Crystal record: BaAlGaSn2 (I-4m2)

This crystal was derived from BaMgGaSn2 (I-4m2) by replacing Mg by Al.

How was it computed?
The geometry is from PBEsol (our DFT code, 420 eV cutoff) under symmetry constraints. Values from the machine-learned potential PET-MAD-S 1.6 follow a separate relaxation.

Computing times, on virtual CPUs of a shared AMD EPYC server
Method | k-points | One run
PBEsol (our DFT code) | 9×9×9 | 57 s on 1 CPU
r2SCAN (our DFT code) | 9×9×9 | 94 s on 1 CPU
SCAN+rVV10 (VASP) | 9×9×9 | not given
HSE06 (our DFT code) | 7×7×7 | 60 s on 4 CPUs
PET-MAD-S 1.6 | n/a | under 1 s on 1 CPU
One run is the wall time to compute the 5-atom cell from scratch, at fixed geometry with those k-points, plus any analysis of its bands, orbitals and charges, which differs between methods.

The plasma energy is the unscreened one, from the bands' slopes on the Fermi surface, which was sampled on a fine grid of its own, and not on the k-mesh. It is not the plasmon's energy, which is shifted by transitions between bands. Among metals that have been measured, Drude fits to optical data mostly come within 10% of such values for simple and noble metals. They are up to about 40% lower for transition metals and their compounds, and lower still for strongly correlated ones. The mean over directions is a root mean square. The product ρλ of resistivity and mean free path follows from the Fermi surface alone, which was sampled on a fine grid of its own, and not on the k-mesh. It assumes one mean free path λ for all electrons, and gives neither ρ nor λ by itself. The smaller it is, the less resistivity a thin film's or wire's surfaces add. As a guide to real films it is rough: among metals that have been measured, fits to resistivity against thickness match it for some, and are larger for most, at times tenfold. The mean over directions is a harmonic one.

Where are the atoms?
The crystal is tetragonal (I-4m2). Its primitive cell in POSCAR format:
BaAlGaSn2
1.0
-4.7413 0 0
0 4.7413 0
2.3707 -2.3707 -6.0355
Al Ga Sn Ba
1 1 2 1
Direct
0.25 0.75 0.5
0.75 0.25 0.5
0.6274 0.6274 0.2549
0.3726 0.3726 0.7451
0 0 0

What does the calculation predict?
Property | PBEsol | PET-MAD-S 1.6
Formation energy (eV/atom) | −0.352 | −0.359
Volume per atom (Å³) | 27.14 | 27.57
Drude plasma energy (mean over directions), in eV | 4.73 | n/a
Resistivity times mean free path, ρλ (mean over directions), in 10⁻¹⁶ Ω m² | 17.1 | n/a

It has no band gap in PBEsol. It has none in HSE06 either.

What is known of its stability?
At 0 K, PBEsol finds almost no stiffness against one strain.